Magnetic moments of Nd2Co7C3 (P6/mmm)

The starting structure is that of Y2Co7B3 (P6/mmm), with Y replaced by Nd, and B replaced by C.

Method
VASP relaxed the atoms and the lattice in PBE, with PBE PAW potentials (C, Co, Nd_3), a 520 eV cutoff, Gaussian smearing of 0.1 eV and 6×6×2 k-points along the computed cell's own vectors. The spins are collinear and spin–orbit coupling is left out, so no moment has an orbital part. An atom's moment is the part within a sphere round it, so the atoms' moments needn't add up to the cell's. In a test, such moments on V to Ni lay typically 0.2 to 0.4 μB from measured ordered moments. In a test, a search of spin orders like the one below ended with antiparallel spins for three in four known antiferromagnets, and with parallel ones for seven in eight ferromagnets.

Computing times, on virtual CPUs of a shared Intel Xeon server
Method | k-points | Work | Runs | Total CPU time
PBE (VASP) | 6×6×2 | 1 cell of 24 atoms, relaxed | 4 | 2.1 h
A total includes any relaxation, mostly from another method's geometry, and further runs for band edges, spin states, other properties or references, whose cells and meshes can differ.

The 4f electrons of Nd are frozen in the core, as in Nd³⁺, so no computed moment includes theirs. By Hund's rules the free ion has 3.27 μB, from spin and orbit together, and a crystal's field can lower that. The PBE formation energy is against the pure elements, each relaxed by the same method, and has no fitted corrections. In a test on known compounds, such values lay typically 0.05 eV per atom from measured enthalpies, and over 0.18 in one case of ten. It doesn't show whether the crystal is stable against other compounds.

Structure
The crystal is hexagonal, P6/mmm (No. 191), with a = 5.061 Å, c = 12.549 Å. These and the sites are of the conventional cell, and the computed one has 24 atoms.

Element | Site | Position | Spin moment in PBE, without the 4f electrons of Nd (μB)
C | 2d | 1/3, 2/3, 1/2 | 0.00
C | 4h | 1/3, 2/3, 0.2677 | −0.01
Co | 2c | 1/3, 2/3, 0 | 1.54
Co | 6i | 0, 1/2, 0.1661 | 0.24
Co | 6i | 0, 1/2, 0.3835 | −0.08
Nd | 1a | 0, 0, 0 | −0.12
Nd | 1b | 0, 0, 1/2 | 0.00
Nd | 2e | 0, 0, 0.2600 | −0.05

Results
Net spin moment of the 24-atom cell, without the 4f electrons of Nd: PBE gives 3.50 μB
Formation energy: PBE gives −0.031 eV/atom
Volume: PBE gives 11.60 Å³ per atom

In PBE the state given has parallel spins, and no gap or one of under 0.1 eV. Its spins started with sizes of 2.5 μB on Co. The crystal was first relaxed from a start with parallel spins, and one other pattern of signs was then tried at that geometry. The first state is the one given. The other had antiparallel spins that cancel, and lay 25 meV per atom of Co above it. An order that wasn't tried may lie lower. The relaxation kept the symmetry of the atoms and their starting spins. Any distortions of under 0.02 Å were then averaged out.